Relaxed structures: Rb2LiAsO4

In Rb2LiAsO4, one O atom in 24 (site 3 of 3) was replaced by N or F. All runs used one cell of 48 atoms, in which the atoms and the lattice relaxed.

Rb2LiAsO4 (Cmc21), relaxed in HSE06:
{"group": "Cmc2_1", "cell": {"a": 5.825, "b": 11.869, "c": 7.9}, "sites": [["As", "4a", 0, 0.1905, 0.2085], ["Li", "4a", 0, 0.2964, 0.922], ["O", "4a", 0, 0.1347, 0.0109], ["O", "4a", 0, 0.3319, 0.1763], ["O", "8b", 0.2358, 0.1471, 0.3134], ["Rb", "4a", 0, 0.1036, 0.651], ["Rb", "4a", 0, 0.4402, 0.5033]]}

Rb2LiAsO4 (Cmc21), relaxed in PBEsol:
{"group": "Cmc2_1", "cell": {"a": 5.79, "b": 11.725, "c": 7.836}, "sites": [["As", "4a", 0, 0.3118, 0.209], ["Li", "4a", 0, 0.2037, 0.9225], ["O", "4a", 0, 0.1671, 0.1786], ["O", "4a", 0, 0.3669, 0.0066], ["O", "8b", 0.2388, 0.3581, 0.3144], ["Rb", "4a", 0, 0.0587, 0.5031], ["Rb", "4a", 0, 0.3972, 0.6504]]}

Rb2LiAsO4 (Cmc21), relaxed in r2SCAN:
{"group": "Cmc2_1", "cell": {"a": 5.802, "b": 11.712, "c": 7.876}, "sites": [["As", "4a", 0, 0.3104, 0.2086], ["Li", "4a", 0, 0.2037, 0.9223], ["O", "4a", 0, 0.1666, 0.1765], ["O", "4a", 0, 0.3664, 0.0092], ["O", "8b", 0.2372, 0.3552, 0.3137], ["Rb", "4a", 0, 0.0582, 0.5033], ["Rb", "4a", 0, 0.3962, 0.6515]]}

Rb2LiAsO4 (Cmc21), relaxed in r2SCAN+rVV10:
{"group": "Cmc2_1", "cell": {"a": 5.768, "b": 11.576, "c": 7.828}, "sites": [["As", "4a", 0, 0.3113, 0.2088], ["Li", "4a", 0, 0.2037, 0.9225], ["O", "4a", 0, 0.1659, 0.1769], ["O", "4a", 0, 0.3674, 0.0079], ["O", "8b", 0.2383, 0.357, 0.3142], ["Rb", "4a", 0, 0.0575, 0.5028], ["Rb", "4a", 0, 0.3958, 0.6516]]}

N substituting for O (site 3 of 3) in Rb2LiAsO4 (Cmc21), 1 in 24, spin-polarized, relaxed in PBEsol:
48
Lattice="-5.7865 0.0024 7.8671 2.892 -5.8623 7.8644 2.9014 5.8809 7.8749" pbc="T T T"
Rb -0.009 -0.696 3.946
O 0.002 1.962 5.336
O -1.51 -1.655 6.408
O 1.499 -1.69 6.393
Li -0.01 -2.394 7.266
Rb 0 0.713 7.892
O 2.87 1.579 7.925
O -2.861 1.554 7.954
Rb -2.897 -1.216 9.035
Rb 2.898 -1.183 9.088
O 0.007 -1.954 9.265
O 2.896 3.923 9.271
As 0.007 -3.651 9.512
As -2.881 2.201 9.541
As 2.888 2.226 9.508
O -1.373 -4.194 10.339
O 1.392 -4.187 10.338
O -4.273 1.661 10.35
O 1.51 1.691 10.347
O -1.504 1.664 10.38
Li -2.907 -3.497 11.169
Li 2.901 -3.473 11.198
Li 0.006 2.42 11.207
O -2.915 -1.592 11.808
Rb 0.02 -0.657 11.789
O 2.893 -1.553 11.858
O 0.01 4.337 11.869
Rb -0.003 -4.641 12.988
Rb -2.872 1.184 13.008
Rb 2.902 1.224 12.985
O -2.926 -3.922 13.162
O 0.021 1.988 13.205
As -2.904 -2.217 13.409
As 2.893 -2.205 13.442
As 0.011 3.682 13.452
O 1.504 -1.668 14.263
O 4.267 -1.653 14.275
N -1.514 -1.543 14.284
O -1.375 4.213 14.281
Li -2.895 3.491 15.125
Li 0.046 -2.388 15.187
Rb -2.881 -5.135 15.75
Rb 0.002 0.732 15.752
O 2.906 1.579 15.801
Rb 2.903 -1.182 16.918
O 0.016 -1.963 17.164
O -1.514 1.668 18.188
Rb 0.009 -0.699 19.706

F substituting for O (site 3 of 3) in Rb2LiAsO4 (Cmc21), 1 in 24, spin-polarized, relaxed in HSE06:
48
Lattice="-5.8759 0.0549 7.912 2.854 -5.8659 7.8093 2.9466 6.1117 7.9597" pbc="T T T"
Rb -0.029 -0.675 3.944
O 0.049 2.045 5.366
O -1.58 -1.699 6.354
O 1.493 -1.727 6.354
Li -0.056 -2.369 7.24
Rb 2.839 -5.193 7.882
Rb -0.021 0.845 7.96
O -2.993 1.781 7.973
O 2.854 1.781 8.013
Rb 2.929 -1.064 9.017
Rb -2.943 -1.141 9.073
O -0.031 -1.915 9.247
O 2.92 4.132 9.313
As -0.043 -3.592 9.519
As -2.946 2.375 9.562
As 2.881 2.454 9.569
O -1.427 -4.079 10.347
O 1.32 -4.119 10.354
O -4.312 1.837 10.388
O -1.563 1.816 10.351
O 1.504 1.968 10.407
Li -3.013 -3.497 11.172
Li 2.881 -3.41 11.156
Li -0.065 2.588 11.258
O 2.865 -1.496 11.835
O -2.915 -1.601 11.941
Rb -0.046 -0.563 11.852
O -0.058 4.543 11.952
Rb -0.049 -4.631 12.991
O -3.213 -4.011 13.124
Rb -2.912 1.243 13.135
Rb 2.816 1.336 13.06
O -0.029 2.208 13.257
As 2.89 -2.139 13.405
As -3.038 -2.334 13.474
As -0.022 3.883 13.512
O 1.522 -1.621 14.239
O 4.254 -1.577 14.215
O -1.366 4.395 14.392
F -1.292 -0.88 14.497
Li -0.028 -2.047 15.175
Li -2.942 3.714 15.188
Rb -0.042 1.087 15.898
O 2.899 1.842 15.923
Rb 2.85 -1.02 16.912
O -0.06 -1.805 17.182
O -1.618 1.977 18.291
Rb -0.099 -0.513 19.743

F substituting for O (site 3 of 3) in Rb2LiAsO4 (Cmc21), 1 in 24, spin-polarized, relaxed in r2SCAN+rVV10:
48
Lattice="-5.8012 0.0463 7.8239 2.821 -5.7218 7.7301 2.927 5.9681 7.8786" pbc="T T T"
Rb -0.006 -0.648 3.908
O 0.042 1.971 5.314
O -1.537 -1.625 6.3
O 1.497 -1.619 6.316
Li -0.031 -2.309 7.168
Rb 2.813 -5.092 7.793
Rb -0.012 0.784 7.865
O -2.951 1.719 7.854
O 2.849 1.715 7.904
Rb 2.893 -1.03 8.931
Rb -2.9 -1.102 8.991
O -0.02 -1.846 9.163
O 2.903 4.053 9.229
As -0.034 -3.529 9.419
As -2.906 2.305 9.453
As 2.861 2.369 9.473
O 1.331 -4.076 10.247
O -1.421 -4.037 10.24
O -1.521 1.741 10.242
O -4.269 1.741 10.277
O 1.475 1.864 10.293
Li 2.849 -3.326 11.045
Li -2.973 -3.413 11.062
Li -0.054 2.532 11.14
O 2.838 -1.433 11.694
Rb -0.036 -0.517 11.722
O -2.844 -1.546 11.807
O -0.027 4.453 11.804
Rb -0.051 -4.524 12.849
Rb 2.79 1.304 12.929
O -3.176 -3.947 12.985
Rb -2.876 1.215 12.98
O -0.027 2.13 13.128
As 2.855 -2.065 13.273
As -2.961 -2.271 13.355
As -0.002 3.81 13.377
O 1.484 -1.526 14.096
O 4.219 -1.495 14.089
O -1.344 4.354 14.249
F -1.303 -0.815 14.323
Li -0.054 -2.008 15
Li -2.883 3.623 15.032
Rb -0.002 1.044 15.743
O 2.891 1.781 15.727
Rb 2.832 -0.99 16.739
O -0.065 -1.727 16.992
O -1.57 1.869 18.116
Rb -0.083 -0.483 19.528
